Computed properties of Pd5AgS (P4/mmm)

Pd5AgS was built from Pd5AgSe (P4/mmm) by replacing Se by S.

Structure relaxed by r2SCAN in our DFT code. Relaxed separately: the hybrid HSE06 (our DFT code) and PBEsol (our DFT code).

Computing times, on virtual CPUs of a shared AMD EPYC server
Method | k-points | One run
r2SCAN (our DFT code) | 9×9×5 | 46 s on 1 CPU
PBEsol (our DFT code) | 9×9×5 | 26 s on 1 CPU
r2SCAN+rVV10 (VASP) | 9×9×5 | not given
HSE06 (our DFT code) | 7×7×4 | 33 s on 4 CPUs
HISS (our DFT code) | 7×7×4 | 33 s on 4 CPUs
PBEsol+DMFT (w2dynamics) | 10×10×6 | not given
One run is the wall time to compute the 7-atom cell from scratch, at fixed geometry with those k-points, plus any analysis of its bands, orbitals and charges, which differs between methods. DMFT's k-points and times are for primitive cells, which can have fewer atoms, and one run covers its bands and all the iterations of its loop.

The formation energy's elemental references include the S8 molecule. The resistivity is only the part that phonons cause in a perfect, ordered crystal, by the Boltzmann equation with harmonic phonons and no thermal expansion. In tests, half of 74 compounds measured 1.1 to 2 times r2SCAN's value, or 1.2 to 2.1 times PBEsol's, in part from their defects. A quarter measured more, carbides often several times as much, and a few about a third less than was computed. The mean over directions is the inverse of the mean conductivity, and is near a polycrystal's value. HSE06 tends to make a metal's bands too wide and its moments too large, so a GGA is often nearer to measurement.

The crystal is tetragonal (P4/mmm). Its primitive cell in POSCAR format:
Pd5AgS
1.0
3.9479 0 0
0 3.9479 0
0 0 6.9528
S Pd Ag
1 5 1
Direct
0 0 0.5
0 0 0
0 0.5 0.2943
0 0.5 0.7057
0.5 0 0.2943
0.5 0 0.7057
0.5 0.5 0

Formation energy (eV/atom): r2SCAN gives −0.162, HSE06 gives −0.234, PBEsol gives −0.156
Volume per atom (Å³): r2SCAN gives 15.48, HSE06 gives 15.43, PBEsol gives 15.02
Resistivity from phonons at 300 K (mean over directions), in μΩ cm: r2SCAN gives 19.2, PBEsol gives 15.9
Bulk modulus (GPa): HSE06 gives 149, PBEsol gives 174

It has no band gap in r2SCAN, and the states at the Fermi level are mainly Pd d. It has none in HSE06 or HISS either. Dynamical mean-field theory (PBEsol+DMFT in w2dynamics; U = 5.1 eV and J = 0.7 eV on Pd d; a static U of 3 eV on S p) describes the paramagnet at 600 K. Such results depend on U and J, and some true Mott insulators stay metals. The paramagnet is a Fermi liquid. It has a mass enhancement of 1.1 and no large unscreened d moment.

At 0 K, r2SCAN finds no imaginary vibration in a supercell of 126 atoms.